Monoclinic Ca2CdZnO4 from first principles

Ca2CdZnO4 was derived from Mg2CdZnO4 (Cm; itself made from ZnO by substitution) by replacing Mg by Ca.

How was it computed?
Structure relaxed by PBE in a DFT program. Relaxed separately: the machine-learned potential MACE-MPA-0.

Computing times, on virtual CPUs of a shared Intel Xeon (Granite Rapids) server
Method | k-points | One run
PBE | 12×12×8 | 80 s on 4 CPUs
MACE-MPA-0 | n/a | under 1 s on 1 CPU
One run is the wall time to compute the 8-atom cell from scratch, at fixed geometry with those k-points, plus any analysis of its bands, orbitals and charges, which differs between methods.

Where are the atoms?
The crystal is monoclinic, Cm (No. 8), with a = 12.057 Å, b = 3.747 Å, c = 6.506 Å, β = 121.6°. Its sites are O 2a (0.9624, 0, 0.309), 2a (0.2286, 0, 0.921), 2a (0.4367, 0, 0.755), 2a (0.6886, 0, 0.322); Ca 2a (0.2187, 0, 0.533), 2a (0.4645, 0, 0.122); Zn 2a (0.7577, 0, 0.113); Cd 2a (0.0033, 0, 0.686). Ca has 5 O at 2.23 to 2.64 Å; Zn has 4 O at 1.93 to 2.17 Å; Cd has 4 O at 2.18 to 2.32 Å.

What is known of its stability?
At 0 K, MACE-MPA-0 finds no imaginary vibration in a supercell of 64 atoms.

What does the calculation predict?
Property | PBE | MACE-MPA-0
Band gap (eV) | 1.59 | n/a
Formation energy (eV/atom) | −2.005 | n/a
Volume per atom (Å³) | 15.64 | 15.77
Bulk modulus (GPa) | n/a | 84
Harmonic-mean electron mass (m_e) | 0.320 | n/a
Harmonic-mean hole mass (m_e) | 1.02 | n/a

In PBE the gap is direct; the valence edge is mainly O p.